Relaxed structures: La2Au6Al

In La2Au6Al, every Al atom was replaced by Si, Zn or Tl. Each began in the structure of La2Au6Al, and the atoms and the lattice relaxed within its symmetry.

La2Au6Al (P-3m1), relaxed in LDA (GPAW):
{"group": "P-3m1", "cell": {"a": 6.243, "c": 5.487}, "sites": [["Al", "1a", 0, 0, 0], ["Au", "6i", 0.1789, 0.3578, 0.6912], ["La", "2d", "1/3", "2/3", 0.1733]]}

La2Au6Al (P-3m1), relaxed in vdW-DF3-opt2 (Quantum ESPRESSO):
{"group": "P-3m1", "cell": {"a": 6.369, "c": 5.51}, "sites": [["Al", "1a", 0, 0, 0], ["Au", "6i", 0.1791, 0.3581, 0.694], ["La", "2d", "1/3", "2/3", 0.1762]]}

La2Au6Al (P-3m1), relaxed in r2SCAN+rVV10+SOC (our DFT code):
{"group": "P-3m1", "cell": {"a": 6.275, "c": 5.572}, "sites": [["Al", "1a", 0, 0, 0], ["Au", "6i", 0.1788, 0.3575, 0.6887], ["La", "2d", "1/3", "2/3", 0.1691]]}

La2Au6Al (P-3m1), relaxed in HISS (our DFT code):
{"group": "P-3m1", "cell": {"a": 6.36, "c": 5.595}, "sites": [["Al", "1a", 0, 0, 0], ["Au", "6i", 0.1789, 0.3578, 0.6899], ["La", "2d", "1/3", "2/3", 0.1717]]}

La2Au6Al (P-3m1), relaxed in optB88-vdW (SIESTA):
{"group": "P-3m1", "cell": {"a": 6.37, "c": 5.57}, "sites": [["Al", "1a", 0, 0, 0], ["Au", "6i", 0.1788, 0.3577, 0.6935], ["La", "2d", "1/3", "2/3", 0.1739]]}

La2Au6Si (P-3m1), relaxed in PBEsol (our DFT code):
{"group": "P-3m1", "cell": {"a": 6.134, "c": 5.668}, "sites": [["Au", "6i", 0.1768, 0.3536, 0.6901], ["La", "2d", "1/3", "2/3", 0.1684], ["Si", "1a", 0, 0, 0]]}

La2Au6Si (P-3m1), relaxed in vdW-DF3-opt2 (Quantum ESPRESSO):
{"group": "P-3m1", "cell": {"a": 6.348, "c": 5.469}, "sites": [["Au", "6i", 0.1791, 0.3581, 0.6973], ["La", "2d", "1/3", "2/3", 0.1816], ["Si", "1a", 0, 0, 0]]}

La2Au6Si (P-3m1), relaxed in r2SCAN+rVV10+SOC (our DFT code):
{"group": "P-3m1", "cell": {"a": 6.161, "c": 5.673}, "sites": [["Au", "6i", 0.1773, 0.3545, 0.6894], ["La", "2d", "1/3", "2/3", 0.1687], ["Si", "1a", 0, 0, 0]]}

La2Au6Si (P-3m1), relaxed in HISS (our DFT code):
{"group": "P-3m1", "cell": {"a": 6.325, "c": 5.548}, "sites": [["Au", "6i", 0.1788, 0.3575, 0.694], ["La", "2d", "1/3", "2/3", 0.1792], ["Si", "1a", 0, 0, 0]]}

La2Au6Si (P-3m1), relaxed in HSE06 (our DFT code):
{"group": "P-3m1", "cell": {"a": 6.343, "c": 5.524}, "sites": [["Au", "6i", 0.1789, 0.3579, 0.6951], ["La", "2d", "1/3", "2/3", 0.1795], ["Si", "1a", 0, 0, 0]]}

La2Au6Si (P-3m1), relaxed in optB88-vdW (SIESTA):
{"group": "P-3m1", "cell": {"a": 6.314, "c": 5.594}, "sites": [["Au", "6i", 0.1785, 0.357, 0.6933], ["La", "2d", "1/3", "2/3", 0.1751], ["Si", "1a", 0, 0, 0]]}

La2Au6Zn (P-3m1), unstable to distortion according to a learned potential, relaxed in PBEsol (our DFT code):
{"group": "P-3m1", "cell": {"a": 6.239, "c": 5.56}, "sites": [["Au", "6i", 0.1792, 0.3584, 0.688], ["La", "2d", "1/3", "2/3", 0.1739], ["Zn", "1a", 0, 0, 0]]}

La2Au6Zn (P-3m1), unstable to distortion according to a learned potential, relaxed in vdW-DF3-opt2 (Quantum ESPRESSO):
{"group": "P-3m1", "cell": {"a": 6.356, "c": 5.513}, "sites": [["Au", "6i", 0.1797, 0.3594, 0.6919], ["La", "2d", "1/3", "2/3", 0.1798], ["Zn", "1a", 0, 0, 0]]}

La2Au6Zn (P-3m1), unstable to distortion according to a learned potential, relaxed in r2SCAN+rVV10+SOC (our DFT code):
{"group": "P-3m1", "cell": {"a": 6.257, "c": 5.579}, "sites": [["Au", "6i", 0.1791, 0.3583, 0.6874], ["La", "2d", "1/3", "2/3", 0.173], ["Zn", "1a", 0, 0, 0]]}

La2Au6Zn (P-3m1), unstable to distortion according to a learned potential, relaxed in HISS (our DFT code):
{"group": "P-3m1", "cell": {"a": 6.358, "c": 5.602}, "sites": [["Au", "6i", 0.1796, 0.3592, 0.6877], ["La", "2d", "1/3", "2/3", 0.1746], ["Zn", "1a", 0, 0, 0]]}

La2Au6Zn (P-3m1), unstable to distortion according to a learned potential, relaxed in HSE06 (our DFT code):
{"group": "P-3m1", "cell": {"a": 6.368, "c": 5.586}, "sites": [["Au", "6i", 0.1798, 0.3597, 0.6883], ["La", "2d", "1/3", "2/3", 0.1751], ["Zn", "1a", 0, 0, 0]]}

La2Au6Zn (P-3m1), unstable to distortion according to a learned potential, relaxed in optB88-vdW (SIESTA):
{"group": "P-3m1", "cell": {"a": 6.333, "c": 5.596}, "sites": [["Au", "6i", 0.179, 0.3581, 0.6903], ["La", "2d", "1/3", "2/3", 0.1744], ["Zn", "1a", 0, 0, 0]]}

La2Au6Tl (P-3m1), relaxed in PBEsol (our DFT code):
{"group": "P-3m1", "cell": {"a": 6.448, "c": 5.552}, "sites": [["Au", "6i", 0.1884, 0.3767, 0.6678], ["La", "2d", "1/3", "2/3", 0.1683], ["Tl", "1a", 0, 0, 0]]}

La2Au6Tl (P-3m1), relaxed in LDA (GPAW):
{"group": "P-3m1", "cell": {"a": 6.409, "c": 5.506}, "sites": [["Au", "6i", 0.1878, 0.3756, 0.6703], ["La", "2d", "1/3", "2/3", 0.1695], ["Tl", "1a", 0, 0, 0]]}

La2Au6Tl (P-3m1), relaxed in vdW-DF3-opt2 (Quantum ESPRESSO):
{"group": "P-3m1", "cell": {"a": 6.543, "c": 5.547}, "sites": [["Au", "6i", 0.1886, 0.3773, 0.6704], ["La", "2d", "1/3", "2/3", 0.1706], ["Tl", "1a", 0, 0, 0]]}

La2Au6Tl (P-3m1), relaxed in r2SCAN+rVV10+SOC (our DFT code):
{"group": "P-3m1", "cell": {"a": 6.445, "c": 5.586}, "sites": [["Au", "6i", 0.1881, 0.3763, 0.6675], ["La", "2d", "1/3", "2/3", 0.1673], ["Tl", "1a", 0, 0, 0]]}

La2Au6Tl (P-3m1), relaxed in HISS (our DFT code):
{"group": "P-3m1", "cell": {"a": 6.523, "c": 5.627}, "sites": [["Au", "6i", 0.1883, 0.3765, 0.6689], ["La", "2d", "1/3", "2/3", 0.1688], ["Tl", "1a", 0, 0, 0]]}

La2Au6Tl (P-3m1), relaxed in HSE06 (our DFT code):
{"group": "P-3m1", "cell": {"a": 6.542, "c": 5.606}, "sites": [["Au", "6i", 0.1886, 0.3771, 0.6689], ["La", "2d", "1/3", "2/3", 0.1689], ["Tl", "1a", 0, 0, 0]]}

La2Au6Tl (P-3m1), relaxed in optB88-vdW (SIESTA):
{"group": "P-3m1", "cell": {"a": 6.593, "c": 5.558}, "sites": [["Au", "6i", 0.1891, 0.3782, 0.6712], ["La", "2d", "1/3", "2/3", 0.1702], ["Tl", "1a", 0, 0, 0]]}

La2Au6Tl (P-3m1), held on the lattice of La2Au6Al, relaxed in r2SCAN (our DFT code):
{"group": "P-3m1", "cell": {"a": 6.365, "c": 5.561}, "sites": [["Au", "6i", 0.1872, 0.3744, 0.6693], ["La", "2d", "1/3", "2/3", 0.1663], ["Tl", "1a", 0, 0, 0]]}

La2Au6Tl (P-3m1), held on the lattice of La2Au6Al, relaxed in PBEsol (our DFT code):
{"group": "P-3m1", "cell": {"a": 6.271, "c": 5.535}, "sites": [["Au", "6i", 0.1869, 0.3739, 0.6686], ["La", "2d", "1/3", "2/3", 0.1657], ["Tl", "1a", 0, 0, 0]]}

La2Au6Tl (P-3m1), held on the lattice of La2Au6Al, relaxed in vdW-DF3-opt2 (Quantum ESPRESSO):
{"group": "P-3m1", "cell": {"a": 6.368, "c": 5.51}, "sites": [["Au", "6i", 0.1874, 0.3748, 0.6705], ["La", "2d", "1/3", "2/3", 0.1679], ["Tl", "1a", 0, 0, 0]]}

La2Au6Tl (P-3m1), held on the lattice of La2Au6Al, relaxed in r2SCAN+rVV10+SOC (our DFT code):
{"group": "P-3m1", "cell": {"a": 6.275, "c": 5.572}, "sites": [["Au", "6i", 0.1868, 0.3735, 0.6681], ["La", "2d", "1/3", "2/3", 0.1648], ["Tl", "1a", 0, 0, 0]]}

La2Au6Tl (P-3m1), held on the lattice of La2Au6Al, relaxed in HISS (our DFT code):
{"group": "P-3m1", "cell": {"a": 6.36, "c": 5.595}, "sites": [["Au", "6i", 0.1871, 0.3741, 0.669], ["La", "2d", "1/3", "2/3", 0.1661], ["Tl", "1a", 0, 0, 0]]}

La2Au6Tl (P-3m1), held on the lattice of La2Au6Al, relaxed in HSE06 (our DFT code):
{"group": "P-3m1", "cell": {"a": 6.368, "c": 5.578}, "sites": [["Au", "6i", 0.1872, 0.3745, 0.6691], ["La", "2d", "1/3", "2/3", 0.1662], ["Tl", "1a", 0, 0, 0]]}

La2Au6Tl (P-3m1), held on the lattice of La2Au6Al, relaxed in optB88-vdW (SIESTA):
{"group": "P-3m1", "cell": {"a": 6.37, "c": 5.57}, "sites": [["Au", "6i", 0.1871, 0.3741, 0.6712], ["La", "2d", "1/3", "2/3", 0.1676], ["Tl", "1a", 0, 0, 0]]}
